TaNbRu2 (P4/mmm)

The starting structure is that of NbRu (Pm-3m), with half of the Nb replaced by Ta in one ordered arrangement.

How was it computed?
The geometry is from PBEsol (420 eV cutoff) under symmetry constraints. Values from the machine-learned potential PET-MAD-S 1.6 and r2SCAN follow a separate relaxation.

Computing times, on virtual CPUs of a shared Intel Xeon (Granite Rapids) server
Method | k-points | One run
PBEsol | 13×13×6 | 45 s on 1 CPU
r2SCAN | 13×13×6 | 65 s on 1 CPU
PET-MAD-S 1.6 | n/a | under 1 s on 1 CPU
One run is the wall time to compute the 4-atom cell from scratch, at fixed geometry with those k-points, plus any analysis of its bands, orbitals and charges, which differs between methods.

The density of states is a broadened average over interpolated bands, and can be 20% or more from the value at the Fermi level itself. The Fermi velocity is from interpolated bands, which at times puts it 10 to 20% too low.

What does the calculation predict?
Formation energy (eV/atom): PBEsol gives −0.260, PET-MAD-S 1.6 gives −0.315, r2SCAN gives −0.330
Volume per atom (Å³): PBEsol gives 15.57, PET-MAD-S 1.6 gives 15.91, r2SCAN gives 15.86
Bulk modulus (GPa): PBEsol gives 254, PET-MAD-S 1.6 gives 194
Density of states at E_F (states/eV per atom): PBEsol gives 0.84, r2SCAN gives 0.80
Shear modulus (GPa): PBEsol gives 88, PET-MAD-S 1.6 gives 50
Debye temperature from elasticity (K): PBEsol gives 353, PET-MAD-S 1.6 gives 267
Highest phonon at Γ (cm⁻¹): PBEsol gives 205, PET-MAD-S 1.6 gives 193, r2SCAN gives 210
Mean Fermi velocity (10⁵ m/s): PBEsol gives 4.1, r2SCAN gives 4.2

It has no band gap in PBEsol, and the states at the Fermi level are mainly Ru d and Nb d.

What is known of its stability?
At 0 K, PBEsol finds no imaginary vibration at the zone centre.

Where are the atoms?
The crystal is tetragonal (P4/mmm). Its primitive cell in POSCAR format:
TaNbRu2
1.0
3.0286 0 0
0 3.0286 0
0 0 6.7883
Nb Ru Ta
1 2 1
Direct
0 0 0
0.5 0.5 0.2677
0.5 0.5 0.7323
0 0 0.5